Relaxed structures: SnZrNb2S8

Biaxial strain was applied to SnZrNb2S8 in the (0001) plane. Positive strain is tensile. The atoms and the rest of the lattice relaxed, so that the only stress is the imposed one.

SnZrNb2S8 (P3m1), -1.6% biaxial strain in the (0001) plane, relaxed in PBE+D3(BJ):
{"group": "P3m1", "cell": {"a": 3.438, "c": 23.114}, "sites": [["Nb", "1a", 0, 0, 0.5015], ["Nb", "1a", 0, 0, 0.7469], ["S", "1b", "1/3", "2/3", 0.0652], ["S", "1b", "1/3", "2/3", 0.3209], ["S", "1b", "1/3", "2/3", 0.5666], ["S", "1b", "1/3", "2/3", 0.8119], ["S", "1c", "2/3", "1/3", 0.1866], ["S", "1c", "2/3", "1/3", 0.4366], ["S", "1c", "2/3", "1/3", 0.6819], ["S", "1c", "2/3", "1/3", 0.9303], ["Sn", "1a", 0, 0, 0.9979], ["Zr", "1a", 0, 0, 0.2537]]}

SnZrNb2S8 (P3m1), -0.8% biaxial strain in the (0001) plane, relaxed in PBE+D3(BJ):
{"group": "P3m1", "cell": {"a": 3.466, "c": 23.032}, "sites": [["Nb", "1a", 0, 0, 0.5018], ["Nb", "1a", 0, 0, 0.747], ["S", "1b", "1/3", "2/3", 0.0648], ["S", "1b", "1/3", "2/3", 0.3205], ["S", "1b", "1/3", "2/3", 0.5666], ["S", "1b", "1/3", "2/3", 0.8116], ["S", "1c", "2/3", "1/3", 0.1868], ["S", "1c", "2/3", "1/3", 0.4372], ["S", "1c", "2/3", "1/3", 0.6822], ["S", "1c", "2/3", "1/3", 0.9303], ["Sn", "1a", 0, 0, 0.9976], ["Zr", "1a", 0, 0, 0.2536]]}

SnZrNb2S8 (P3m1), +0.8% biaxial strain in the (0001) plane, relaxed in PBE+D3(BJ):
{"group": "P3m1", "cell": {"a": 3.522, "c": 22.868}, "sites": [["Nb", "1a", 0, 0, 0.5022], ["Nb", "1a", 0, 0, 0.7471], ["S", "1b", "1/3", "2/3", 0.0641], ["S", "1b", "1/3", "2/3", 0.3197], ["S", "1b", "1/3", "2/3", 0.5663], ["S", "1b", "1/3", "2/3", 0.8112], ["S", "1c", "2/3", "1/3", 0.1873], ["S", "1c", "2/3", "1/3", 0.4381], ["S", "1c", "2/3", "1/3", 0.683], ["S", "1c", "2/3", "1/3", 0.9303], ["Sn", "1a", 0, 0, 0.9973], ["Zr", "1a", 0, 0, 0.2534]]}

SnZrNb2S8 (P3m1), +1.6% biaxial strain in the (0001) plane, relaxed in PBE+D3(BJ):
{"group": "P3m1", "cell": {"a": 3.55, "c": 22.78}, "sites": [["Nb", "1a", 0, 0, 0.5023], ["Nb", "1a", 0, 0, 0.7472], ["S", "1b", "1/3", "2/3", 0.0638], ["S", "1b", "1/3", "2/3", 0.3193], ["S", "1b", "1/3", "2/3", 0.5662], ["S", "1b", "1/3", "2/3", 0.811], ["S", "1c", "2/3", "1/3", 0.1875], ["S", "1c", "2/3", "1/3", 0.4386], ["S", "1c", "2/3", "1/3", 0.6834], ["S", "1c", "2/3", "1/3", 0.9303], ["Sn", "1a", 0, 0, 0.9971], ["Zr", "1a", 0, 0, 0.2534]]}

SnZrNb2S8 (P3m1), +1.6% biaxial strain in the (0001) plane, other dimensions held, relaxed in PBE+D3(BJ):
{"group": "P3m1", "cell": {"a": 3.55, "c": 22.953}, "sites": [["Nb", "1a", 0, 0, 0.5023], ["Nb", "1a", 0, 0, 0.7471], ["S", "1b", "1/3", "2/3", 0.0633], ["S", "1b", "1/3", "2/3", 0.3191], ["S", "1b", "1/3", "2/3", 0.5658], ["S", "1b", "1/3", "2/3", 0.8104], ["S", "1c", "2/3", "1/3", 0.1881], ["S", "1c", "2/3", "1/3", 0.439], ["S", "1c", "2/3", "1/3", 0.6836], ["S", "1c", "2/3", "1/3", 0.9307], ["Sn", "1a", 0, 0, 0.9971], ["Zr", "1a", 0, 0, 0.2535]]}
